Relaxed structures: CoAu2AgIn

Films of CoAu2AgIn with (11-20) faces were cut to different thicknesses. Each has the bulk's composition, and bare surfaces. Indices refer to the conventional cell of the ordered crystal (P3m1). The in-plane lattice was held at the bulk's, and all atoms relaxed.

The (11-20) surface of CoAu2AgIn (P3m1), 4.3 Å film, spin-polarized, relaxed in r2SCAN:
10
Lattice="5.5403 0 0 0 7.6859 0 0 0 15.1671" pbc="T T F"
In 1.351 6.476 6.156
Au 1.727 1.552 6.411
Ag 3.052 4.041 6.359
Co 0.437 3.955 6.717
Au 4.514 1.909 7.285
Au 4.514 5.752 7.882
Co 0.437 0.113 8.45
Ag 3.052 0.198 8.808
Au 1.727 5.395 8.756
In 1.351 2.633 9.011

The (11-20) surface of CoAu2AgIn (P3m1), 4.3 Å film, spin-polarized, relaxed in PBEsol:
10
Lattice="5.518 0 0 0 7.5024 0 0 0 15.1671" pbc="T T F"
In 1.192 6.308 6.117
Ag 3.074 4.003 6.434
Au 1.78 1.55 6.497
Co 0.452 3.858 6.856
Au 4.538 1.786 7.028
Au 4.538 5.538 8.139
Co 0.452 0.107 8.311
Ag 3.074 0.252 8.733
Au 1.78 5.301 8.67
In 1.192 2.556 9.05

The (11-20) surface of CoAu2AgIn (P3m1), 6.5 Å film, spin-polarized, relaxed in r2SCAN:
15
Lattice="5.5403 0 0 0 7.6859 0 0 0 17.3341" pbc="T T F"
In 2.082 6.684 6.18
Au 0.39 1.219 6.403
Au 4.852 6.239 6.577
Co 0.344 3.796 6.764
Ag 3.164 4.05 6.773
In 1.889 2.335 8.667
Au 4.572 2.424 8.667
Au 1.295 5.266 8.667
Ag 3.322 7.5 8.667
Co 0.498 7.674 8.667
Co 0.344 3.796 10.57
Ag 3.164 4.05 10.561
Au 4.852 6.239 10.757
Au 0.39 1.219 10.931
In 2.082 6.684 11.154

The (11-20) surface of CoAu2AgIn (P3m1), 6.5 Å film, spin-polarized, relaxed in PBEsol:
15
Lattice="5.518 0 0 0 7.5024 0 0 0 17.3341" pbc="T T F"
In 2.097 6.505 6.505
Au 0.157 1.169 6.553
Co 0.396 3.66 6.58
Ag 3.116 3.87 6.589
Au 4.823 6.032 6.647
Ag 3.641 0.114 8.667
In 1.904 2.298 8.667
Au 4.592 2.771 8.667
Au 0.982 4.933 8.667
Co 0.811 7.434 8.667
Ag 3.116 3.87 10.745
Au 4.823 6.032 10.688
Au 0.157 1.169 10.781
Co 0.396 3.66 10.754
In 2.097 6.505 10.829

The (11-20) surface of CoAu2AgIn (P3m1), 8.7 Å film, spin-polarized, relaxed in r2SCAN:
20
Lattice="5.5403 0 0 0 7.6859 0 0 0 19.5012" pbc="T T F"
Ag 3.138 3.646 6.309
In 1.785 6.292 6.32
Au 1.38 1.465 6.463
Co 0.428 3.886 6.553
Au 4.517 6.058 6.61
Ag 3.289 0.197 8.311
Co 0.466 7.669 8.373
Au 4.716 2.577 8.462
Au 0.403 5.116 8.857
In 2.038 2.804 8.953
In 2.038 6.647 10.549
Au 0.403 1.273 10.644
Au 4.716 6.42 11.039
Co 0.466 3.826 11.128
Ag 3.289 4.04 11.19
Co 0.428 0.043 12.949
Au 4.517 2.215 12.891
Au 1.38 5.308 13.038
In 1.785 2.449 13.181
Ag 3.138 7.489 13.192

The (11-20) surface of CoAu2AgIn (P3m1), 8.7 Å film, spin-polarized, relaxed in PBEsol:
20
Lattice="5.518 0 0 0 7.5024 0 0 0 19.5012" pbc="T T F"
Ag 3.158 3.615 6.371
In 1.825 6.131 6.405
Au 1.356 1.459 6.573
Co 0.495 3.838 6.632
Au 4.567 5.997 6.606
Ag 3.276 0.136 8.381
Au 4.698 2.434 8.367
Co 0.466 7.448 8.407
Au 0.222 4.962 8.895
In 2.011 2.741 8.978
In 2.011 6.493 10.524
Au 0.222 1.211 10.606
Co 0.466 3.697 11.095
Ag 3.276 3.888 11.12
Au 4.698 6.185 11.134
Co 0.495 0.087 12.869
Au 4.567 2.246 12.895
Au 1.356 5.211 12.928
In 1.825 2.38 13.096
Ag 3.158 7.366 13.13
